Sc2Au2ZnCu (I4/mmm)

This crystal was derived from ScAuAg (P4/mmm) by replacing 50% of the Ag by Cu in an ordered pattern, then replacing Ag by Zn.

We optimised the atoms and lattice with plane-wave r2SCAN, keeping the symmetry. For comparison we relaxed it with the hybrid HISS, PBEsol and the machine-learned potential PET-MAD-S 1.6.

Computing times, on virtual CPUs of a shared AMD EPYC server
Method | k-points | One run
r2SCAN | 7×7×7 | 76 s on 1 CPU
PBEsol | 7×7×7 | 56 s on 1 CPU
HISS | 7×7×7 | 38 s on 16 CPUs
PET-MAD-S 1.6 | n/a | under 1 s on 1 CPU
One run is the wall time to compute the 12-atom cell from scratch, at fixed geometry with those k-points, plus any analysis of its bands, orbitals and charges, which differs between methods.

HISS tends to make a metal's bands too wide and its moments too large, so a GGA is often nearer to measurement. HISS is a doubly range-separated hybrid on PBE, with exact exchange only at middle range. The density of states is a broadened average over interpolated bands, and can be 20% or more from the value at the Fermi level itself.

The crystal is tetragonal (I4/mmm). Its primitive cell in fractional coordinates:
a, b, c = 4.87, 4.87, 9.284 Å; α, β, γ = 105.21°, 105.21°, 90°
Sc 0 0 0
Sc 0.5 0.5 0
Sc 0.25 0.75 0.5
Sc 0.75 0.25 0.5
Cu 0.1705 0.1705 0.3411
Cu 0.8295 0.8295 0.6589
Zn 0.6655 0.6655 0.3309
Zn 0.3345 0.3345 0.6691
Au 0.088 0.588 0.1761
Au 0.588 0.088 0.1761
Au 0.412 0.912 0.8239
Au 0.912 0.412 0.8239

Property | Method and value
Formation energy (eV/atom) | r2SCAN gives −0.612, PBEsol gives −0.595, PET-MAD-S 1.6 gives −0.596
Volume per atom (Å³) | r2SCAN gives 17.04, HISS gives 17.18, PBEsol gives 16.64, PET-MAD-S 1.6 gives 17.19
Bulk modulus (GPa) | PBEsol gives 122, PET-MAD-S 1.6 gives 105
Density of states within 0.4 eV of E_F (states/eV per atom) | r2SCAN gives 0.28, HISS gives 0.18, PBEsol gives 0.31
Shear modulus (GPa) | PBEsol gives 51, PET-MAD-S 1.6 gives 40
Debye temperature from elasticity (K) | PBEsol gives 291, PET-MAD-S 1.6 gives 259

It has no band gap in r2SCAN, and the states at the Fermi level are mainly Sc d. It has none in HISS either.

At 0 K, r2SCAN finds no imaginary vibration at the zone centre.